Computed properties of FeCo2Pt3 (C2/m)

The starting structure is that of CoPt (P4/mmm), with 1/3 of the Co replaced by Fe in one ordered arrangement.

Method
VASP relaxed the cell in PBE, with PBE PAW potentials (Fe, Co, Pt), a 450 eV cutoff, Gaussian smearing of 0.1 eV. A copy was also relaxed with the machine-learned potential PET-OMat-S.

Computing times, on virtual CPUs of a shared server
Method | k-points | One run
PBE (VASP) | 10×10×7 | 3.3 min on 4 CPUs
PET-OMat-S | n/a | under 1 s on 1 CPU
One run is the wall time to compute the 6-atom cell from scratch, at fixed geometry with those k-points, plus any analysis of its bands, orbitals and charges, which differs between methods.

The density of states is a broadened average over interpolated bands, and can be 20% or more from the value at the Fermi level itself. The spins were started parallel, and another order may lie lower.

Structure
The crystal is monoclinic (C2/m). Its primitive cell in POSCAR format:
FeCo2Pt3
1.0
4.2042 -1.9099 0.008
4.2042 1.9099 0.008
-1.6049 0 5.1087
Fe Co Pt
1 2 3
Direct
0 0 0.5
0.669 0.669 0.8379
0.331 0.331 0.1621
0.6665 0.6665 0.3329
0.3335 0.3335 0.6671
0 0 0

Stability
At 0 K, PET-OMat-S finds no imaginary vibration in a supercell of 48 atoms.

Properties
Property | Method and value
Formation energy (eV/atom) | PBE gives −0.143, PET-OMat-S gives −0.152
Spin moment per atom (μB) | PBE gives 1.32
Volume per atom (Å³) | PBE gives 13.68, PET-OMat-S gives 13.66
Bulk modulus (GPa) | PET-OMat-S gives 143
Density of states at E_F (states/eV per atom) | PBE gives 1.09

It has no band gap in PBE, and the states at the Fermi level are mainly Co d and Pt d. The force field EAM disagrees on the bulk modulus, giving 228 GPa.